Computed properties of HfZr2Pt2NiAl3 (Ima2)

HfZr2Pt2NiAl3 was modelled from HfZr2Pt2NiAl3 (Amm2) by rearranging the Zr and Hf atoms into a pattern of space group Ima2.

Our DFT code relaxed the cell in r2SCAN, with our DFT code's soft PAW datasets, plane waves to 500 eV, Gaussian smearing of 0.1 eV. That geometry also served for the hybrid HSE06 (our DFT code). A copy was also relaxed with PBEsol (our DFT code).

Computing times, on virtual CPUs of a shared AMD EPYC server
Method | k-points | One run
r2SCAN (our DFT code) | 6×6×6 | 2.3 min on 2 CPUs
r2SCAN (VASP) | 6×6×6 | not given
PBEsol (our DFT code) | 6×6×6 | 2.9 min on 1 CPU
OFR2 (VASP) | 6×6×6 | not given
r2SCAN (our DFT code, second run) | 6×6×6 | 2 min on 2 CPUs
HSE06 (our DFT code) | 6×6×6 | 2 min on 16 CPUs
HSE12s (our DFT code) | 6×6×6 | 1.7 min on 16 CPUs
One run is the wall time to compute the 18-atom cell from scratch, at fixed geometry with those k-points, plus any analysis of its bands, orbitals and charges, which differs between methods.

The properties listed below are for a state with no moment on Ni. HSE06 tends to make a metal's bands too wide and its moments too large, so a GGA is often nearer to measurement. The density of states is a broadened average over interpolated bands, and can be 20% or more from the value at the Fermi level itself.

Formation energy (eV/atom): r2SCAN gives −0.989, PBEsol gives −0.924
Volume per atom (Å³): r2SCAN gives 17.01, PBEsol gives 16.74
Density of states within 0.4 eV of E_F (states/eV per atom): r2SCAN gives 0.38, HSE06 gives 0.29, PBEsol gives 0.44

It has no band gap in r2SCAN. It has none in HSE06 or HSE12s either.

At 0 K, the machine-learned potential SevenNet-l3i5 finds no imaginary vibration at the zone centre. In r2SCAN another ordering, of space group Cm, lies 6 meV/atom lower.

The crystal is orthorhombic (Ima2). Its primitive cell in fractional coordinates:
a, b, c = 7.103, 7.054, 7.899 Å; α, β, γ = 116.52°, 116.72°, 90°
Al 0.25 0.6399 0
Al 0.75 0.6399 0
Al 0.3832 0.395 0.2445
Al 0.8613 0.395 0.2445
Al 0.1168 0.1505 0.7555
Al 0.6387 0.1505 0.7555
Ni 0.0072 0.4028 0.0144
Ni 0.4928 0.3884 0.9856
Zr 0.2044 0.8017 0.4089
Zr 0.2956 0.3928 0.5911
Zr 0.0117 0.006 0.0233
Zr 0.4883 0.9827 0.9767
Hf 0.6939 0.7858 0.3878
Hf 0.8061 0.398 0.6122
Pt 0.8962 0.0637 0.3344
Pt 0.4382 0.0637 0.3344
Pt 0.6038 0.7293 0.6656
Pt 0.0618 0.7293 0.6656